Computed properties of V2TiO5 (Cmcm)

The starting structure is that of Al2TiO5 (Cmcm), with Al replaced by V.

How was it computed?
HSE06: hybrid DFT, gave the structure
r2SCAN: meta-GGA DFT, relaxed for itself
PET-OMat-S: machine-learned potential, relaxed for itself

Computing times, on virtual CPUs of a shared Intel Xeon server
Method | k-points | One run
HSE06 | 6×6×3 | 2 min on 8 CPUs
r2SCAN | 10×10×4 | 59 s on 8 CPUs
r2SCAN+D3(BJ)-ATM | 10×10×4 | 2.9 min on 2 CPUs
HISS | 5×5×2 | 2.2 min on 4 CPUs
PET-OMat-S | n/a | under 1 s on 1 CPU
One run is the wall time to compute the 16-atom cell from scratch, at fixed geometry with those k-points, plus any analysis of its bands, orbitals and charges, which differs between methods. Semilocal runs correct the energies, forces and stresses of HSE06 for a coarse k-mesh, and a single run's time leaves them out.

Bulk V2TiO5 was computed with parallel spins. At its relaxed geometry under PBEsol, the lower of two antiparallel starts ends about 25 meV per magnetic atom higher, and no other order was tried.

Where are the atoms?
data_V2TiO5
_symmetry_space_group_name_H-M 'Cmcm'
_symmetry_Int_Tables_number 63
_cell_length_a 3.723
_cell_length_b 9.912
_cell_length_c 9.83
_cell_angle_alpha 90
_cell_angle_beta 90
_cell_angle_gamma 90
loop_
_atom_site_label
_atom_site_fract_x
_atom_site_fract_y
_atom_site_fract_z
O1 0 0.1954 0.5749
O2 0 0.5491 0.1199
O3 0 0.2515 0.25
Ti1 0 0.6849 0.25
V1 0 0.3608 0.0579

What does the calculation predict?
Band gap (eV): HSE06 gives 1.84, r2SCAN gives 0.23
Formation energy (eV/atom): HSE06 gives −2.954, r2SCAN gives −2.887
Spin moment per atom (μB): HSE06 gives 0.50, r2SCAN gives 0.50
Volume per atom (Å³): HSE06 gives 11.34, r2SCAN gives 11.35, PET-OMat-S gives 11.93
Bulk modulus (GPa): PET-OMat-S gives 173

The hybrid HISS in a DFT program disagrees on the band gap, giving 3.04 eV. PBEsol+DMFT in the program w2dynamics has no result, as its Monte Carlo chains stayed in different states.

What is known of its stability?
At 0 K, PBEsol in a DFT program finds no imaginary vibration at the zone centre.